Triclinic Te3SeO12 from first principles

Te3SeO12 was derived from TeO3 (Pnma) by replacing 25% of the Te by Se in an ordered pattern.

Method
The geometry is from PBE (VASP, 520 eV cutoff) under symmetry constraints. Single-point runs followed with the hybrid HSE06@PBE (GPAW). Values from the machine-learned potential MACE-MPA-0+D3(BJ) follow a separate relaxation.

Computing times, on virtual CPUs of a shared server
Method | k-points | One run
PBE (VASP) | 5×4×5 | not given
HSE06@PBE (GPAW) | 3×2×3 | 3.1 min on 4 CPUs
MACE-MPA-0+D3(BJ) | n/a | under 1 s on 1 CPU
One run is the wall time to compute the 16-atom cell from scratch, at fixed geometry with those k-points, plus any analysis of its bands, orbitals and charges, which differs between methods.

Spin-orbit coupling is left out of the properties listed below, though the crystal holds Te.

Structure
data_Te3SeO12
_symmetry_space_group_name_H-M 'P-1'
_symmetry_Int_Tables_number 2
_cell_length_a 5.041
_cell_length_b 5.197
_cell_length_c 7.276
_cell_angle_alpha 90.79
_cell_angle_beta 90.02
_cell_angle_gamma 90.01
loop_
_atom_site_label
_atom_site_fract_x
_atom_site_fract_y
_atom_site_fract_z
O1 0.3714 0.4758 0.2496
O2 0.1269 0.9754 0.259
O3 0.8224 0.3184 0.0625
O4 0.3237 0.1809 0.9384
O5 0.2999 0.1897 0.5659
O6 0.1799 0.7068 0.5634
Se1 0 0 0.5
Te1 0.5 0.5 0.5
Te2 0.5 0.5 0
Te3 0 0 0

Properties
Property | Method and value
Band gap (eV) | PBE gives 0.86, HSE06@PBE gives 2.00
Formation energy (eV/atom) | PBE gives −0.615, MACE-MPA-0+D3(BJ) gives −0.874
Volume per atom (Å³) | PBE gives 11.91, MACE-MPA-0+D3(BJ) gives 11.60
Bulk modulus (GPa) | MACE-MPA-0+D3(BJ) gives 120
Harmonic-mean electron mass (m_e) | PBE gives 0.750

In PBE the valence edge is mainly O p; the conduction edge is mainly O p.

Stability
At 0 K, MACE-MPA-0+D3(BJ) finds no imaginary vibration in a supercell of 64 atoms. Its PBE energy of mixing from TeO3 and SeO3 in the Pnma structure is +14 meV/atom.